Relaxed structures: Hg2Zn3Te5

Films of Hg2Zn3Te5 with (11-20) faces were cut to different thicknesses. Each has the bulk's composition, and bare surfaces. Indices refer to the conventional cell of the ordered crystal (R3m). On the cubic axes of the simpler crystal in which Zn and Hg aren't told apart, (11-20) is of the type {110}. The in-plane lattice was held at the bulk's, and all atoms relaxed.

The (11-20) surface of Hg2Zn3Te5 (R3m), 4.4 Å film, relaxed in HSE06:
20
Lattice="18.4294 -0.0029 0 -1.0799 7.6557 0 0 0 15.2064" pbc="T T F"
Te 11.642 0.493 6.135
Te -0.259 6.67 6.137
Te 4.287 2.146 6.348
Te 15.105 3.631 6.344
Te 7.471 5.106 6.376
Hg 12.575 2.872 7.249
Zn 15.892 5.976 7.219
Zn 8.285 7.453 7.209
Hg 1.759 1.39 7.254
Zn 5.114 4.441 7.297
Zn 5.654 0.614 7.909
Zn 16.431 2.148 7.987
Zn 8.825 3.625 7.997
Hg 1.219 5.218 7.952
Hg 12.035 6.7 7.957
Te 8.011 1.278 8.831
Te 3.747 5.974 8.858
Te 14.565 7.458 8.862
Te 0.281 2.842 9.07
Te 11.103 4.321 9.072

The (11-20) surface of Hg2Zn3Te5 (R3m), 4.4 Å film, relaxed in PBEsol:
20
Lattice="18.2394 0 0 -1.0676 7.5682 0 0 0 15.2064" pbc="T T F"
Te 11.508 0.485 6.124
Te -0.267 6.588 6.131
Te 14.951 3.602 6.346
Te 4.254 2.131 6.35
Te 7.398 5.044 6.376
Zn 15.729 5.916 7.232
Zn 8.202 7.364 7.216
Hg 1.744 1.371 7.26
Hg 12.442 2.837 7.258
Zn 5.072 4.394 7.312
Zn 5.606 0.61 7.895
Hg 1.21 5.155 7.946
Hg 11.908 6.621 7.948
Zn 16.263 2.132 7.974
Zn 8.735 3.58 7.99
Te 7.932 1.26 8.831
Te 3.72 5.915 8.856
Te 14.417 7.386 8.861
Te 0.267 2.804 9.076
Te 10.974 4.269 9.082

The (11-20) surface of Hg2Zn3Te5 (R3m), 4.4 Å film, relaxed in r2SCAN:
20
Lattice="18.4184 0.0054 0 -1.0758 7.6266 0 0 0 15.2064" pbc="T T F"
Te 11.616 0.494 6.114
Te -0.274 6.648 6.117
Te 4.294 2.152 6.362
Te 15.103 3.628 6.358
Te 7.473 5.083 6.39
Zn 15.891 5.963 7.219
Zn 8.289 7.422 7.207
Hg 1.757 1.385 7.269
Hg 12.565 2.86 7.266
Zn 5.126 4.431 7.31
Zn 5.664 0.618 7.897
Hg 1.219 5.198 7.937
Hg 12.027 6.674 7.94
Zn 16.429 2.149 7.987
Zn 8.827 3.608 7.999
Te 8.011 1.27 8.817
Te 3.756 5.966 8.844
Te 14.565 7.441 8.849
Te 0.264 2.834 9.089
Te 11.078 4.308 9.093

The (11-20) surface of Hg2Zn3Te5 (R3m), 6.6 Å film, relaxed in HSE06:
30
Lattice="18.4294 -0.0029 0 -1.0799 7.6557 0 0 0 17.4128" pbc="T T F"
Te 11.769 0.302 6.181
Te -0.135 6.479 6.186
Te 4.515 1.998 6.395
Te 15.275 3.507 6.388
Te 7.551 5.008 6.41
Hg 1.882 1.333 6.866
Hg 12.644 2.832 6.866
Zn 15.87 5.975 7.002
Zn 8.269 7.446 6.985
Zn 5.093 4.454 7.052
Zn 5.369 0.953 8.706
Te 8.049 1.288 8.706
Zn 16.123 2.481 8.706
Te 0.353 2.786 8.706
Zn 8.465 3.99 8.706
Te 11.122 4.287 8.706
Hg 0.797 5.597 8.706
Te 3.708 5.946 8.706
Hg 11.625 7.088 8.706
Te 14.533 7.451 8.706
Zn 5.093 4.454 10.36
Zn 15.87 5.975 10.411
Zn 8.269 7.446 10.428
Hg 1.882 1.333 10.546
Hg 12.644 2.832 10.547
Te 4.515 1.998 11.018
Te 15.275 3.507 11.025
Te 7.551 5.008 11.003
Te 11.769 0.302 11.231
Te -0.135 6.479 11.226

The (11-20) surface of Hg2Zn3Te5 (R3m), 6.6 Å film, relaxed in PBEsol:
30
Lattice="18.2394 0 0 -1.0676 7.5682 0 0 0 17.4128" pbc="T T F"
Te 11.642 0.283 6.183
Te -0.146 6.397 6.19
Te 4.495 1.977 6.417
Te 15.133 3.472 6.408
Te 7.473 4.948 6.429
Hg 1.879 1.308 6.909
Hg 12.52 2.789 6.908
Zn 8.198 7.353 7.035
Zn 5.051 4.4 7.116
Zn 15.713 5.908 7.057
Zn 5.319 0.952 8.706
Te 7.963 1.285 8.706
Zn 15.946 2.468 8.706
Te 0.332 2.761 8.706
Zn 8.356 3.951 8.706
Te 10.98 4.243 8.706
Hg 0.77 5.554 8.706
Te 3.654 5.9 8.706
Hg 11.492 7.023 8.706
Te 14.369 7.39 8.706
Zn 5.051 4.4 10.297
Zn 15.713 5.908 10.356
Zn 8.198 7.353 10.377
Hg 1.879 1.308 10.504
Hg 12.52 2.789 10.504
Te 4.495 1.977 10.996
Te 15.133 3.472 11.005
Te 7.473 4.948 10.983
Te 11.642 0.283 11.23
Te -0.146 6.397 11.222

The (11-20) surface of Hg2Zn3Te5 (R3m), 6.6 Å film, relaxed in r2SCAN:
30
Lattice="18.4184 0.0054 0 -1.0758 7.6266 0 0 0 17.4128" pbc="T T F"
Te 11.744 0.3 6.162
Te -0.154 6.458 6.168
Te 4.54 1.996 6.409
Te 15.281 3.501 6.4
Te 7.542 4.993 6.422
Hg 1.906 1.325 6.889
Hg 12.648 2.821 6.889
Zn 15.87 5.954 7.03
Zn 8.276 7.411 7.009
Zn 5.105 4.436 7.093
Zn 5.384 0.944 8.706
Te 8.052 1.285 8.706
Zn 16.121 2.471 8.706
Te 0.343 2.782 8.706
Zn 8.454 3.977 8.706
Te 11.093 4.28 8.706
Hg 0.754 5.612 8.706
Te 3.699 5.929 8.706
Hg 11.584 7.097 8.706
Te 14.521 7.43 8.706
Zn 5.105 4.436 10.319
Zn 15.87 5.954 10.382
Zn 8.276 7.411 10.404
Hg 1.906 1.325 10.524
Hg 12.648 2.821 10.524
Te 4.54 1.996 11.004
Te 15.281 3.501 11.012
Te 7.542 4.993 10.991
Te -0.154 6.458 11.245
Te 11.744 0.3 11.251

The (11-20) surface of Hg2Zn3Te5 (R3m), 8.8 Å film, relaxed in HSE06:
40
Lattice="18.4294 -0.0029 0 -1.0799 7.6557 0 0 0 19.6191" pbc="T T F"
Te 11.7 0.375 6.047
Te -0.148 6.526 6.047
Te 4.477 1.991 6.38
Te 15.259 3.493 6.367
Te 7.582 5.003 6.396
Hg 1.858 1.311 6.987
Hg 12.642 2.81 6.98
Zn 5.168 4.392 7.146
Zn 15.948 5.923 7.058
Zn 8.292 7.427 7.071
Hg 1.01 5.444 8.339
Hg 11.818 6.938 8.312
Zn 5.395 0.888 8.592
Zn 16.16 2.403 8.589
Zn 8.556 3.914 8.591
Te 8.057 1.248 8.783
Te 0.372 2.747 8.833
Te 11.186 4.249 8.841
Te 3.801 5.887 8.783
Te 14.608 7.387 8.755
Te 11.726 0.421 10.778
Te 4.341 2.059 10.837
Te 7.517 5.076 10.836
Te -0.168 6.575 10.786
Te 15.148 3.56 10.864
Zn 9.096 0.086 11.028
Zn 4.855 4.715 11.027
Zn 15.621 6.231 11.03
Hg 1.55 1.616 11.28
Hg 12.358 3.11 11.307
Zn 5.708 0.564 12.473
Zn 8.832 3.599 12.549
Zn 16.488 2.096 12.561
Hg 1.318 5.139 12.632
Hg 12.102 6.638 12.64
Te 8.122 1.176 13.224
Te 3.937 5.819 13.239
Te 14.719 7.321 13.252
Te 0.392 2.699 13.572
Te 11.16 4.203 13.572

The (11-20) surface of Hg2Zn3Te5 (R3m), 8.8 Å film, relaxed in PBEsol:
40
Lattice="18.2394 0 0 -1.0676 7.5682 0 0 0 19.6191" pbc="T T F"
Te 11.56 0.365 6.052
Te -0.159 6.447 6.053
Te 4.45 1.967 6.421
Te 15.122 3.451 6.407
Te 7.516 4.94 6.432
Hg 1.848 1.282 7.041
Hg 12.522 2.761 7.029
Zn 15.797 5.855 7.11
Zn 8.215 7.337 7.122
Zn 5.134 4.335 7.209
Hg 11.683 6.877 8.325
Hg 0.992 5.4 8.35
Zn 5.338 0.886 8.623
Zn 15.985 2.382 8.622
Zn 8.46 3.87 8.619
Te 7.97 1.239 8.801
Te 3.764 5.832 8.798
Te 14.455 7.314 8.77
Te 0.355 2.721 8.86
Te 11.058 4.202 8.865
Te 11.592 0.418 10.754
Te 4.297 2.048 10.821
Te 14.989 3.53 10.85
Te 7.436 5.024 10.818
Te -0.179 6.505 10.759
Zn 8.993 0.085 11
Zn 4.805 4.67 10.996
Zn 15.451 6.166 10.997
Hg 1.526 1.616 11.269
Hg 12.217 3.093 11.294
Zn 5.667 0.551 12.41
Zn 16.33 2.071 12.509
Zn 8.749 3.553 12.497
Hg 1.314 5.066 12.578
Hg 11.988 6.546 12.59
Te 8.049 1.156 13.187
Te 3.916 5.751 13.198
Te 14.588 7.235 13.212
Te 0.375 2.663 13.566
Te 11.027 4.149 13.567

The (11-20) surface of Hg2Zn3Te5 (R3m), 8.8 Å film, relaxed in r2SCAN:
40
Lattice="18.4184 0.0054 0 -1.0758 7.6266 0 0 0 19.6191" pbc="T T F"
Te 11.654 0.397 6.015
Te -0.171 6.516 6.017
Te 4.486 1.989 6.405
Te 15.261 3.486 6.394
Te 7.586 4.985 6.419
Hg 1.862 1.304 7.031
Hg 12.637 2.801 7.024
Zn 15.955 5.905 7.078
Zn 8.293 7.399 7.09
Zn 5.189 4.371 7.18
Hg 11.817 6.902 8.245
Hg 1.019 5.414 8.284
Zn 5.397 0.89 8.609
Zn 16.151 2.402 8.609
Zn 8.554 3.905 8.61
Te 14.603 7.368 8.749
Te 8.05 1.248 8.783
Te 3.809 5.871 8.781
Te 0.358 2.739 8.871
Te 11.167 4.24 8.882
Te 11.705 0.427 10.738
Te -0.18 6.552 10.748
Te 4.347 2.058 10.839
Te 7.512 5.062 10.836
Te 15.141 3.555 10.87
Zn 9.092 0.091 11.009
Zn 4.859 4.703 11.011
Zn 15.613 6.216 11.011
Hg 1.557 1.6 11.335
Hg 12.355 3.088 11.374
Zn 5.727 0.557 12.439
Zn 16.492 2.091 12.541
Zn 8.83 3.586 12.529
Hg 1.324 5.118 12.588
Hg 12.099 6.615 12.595
Te 8.124 1.172 13.2
Te 3.948 5.802 13.214
Te 14.723 7.299 13.225
Te 0.367 2.703 13.602
Te 11.116 4.21 13.604
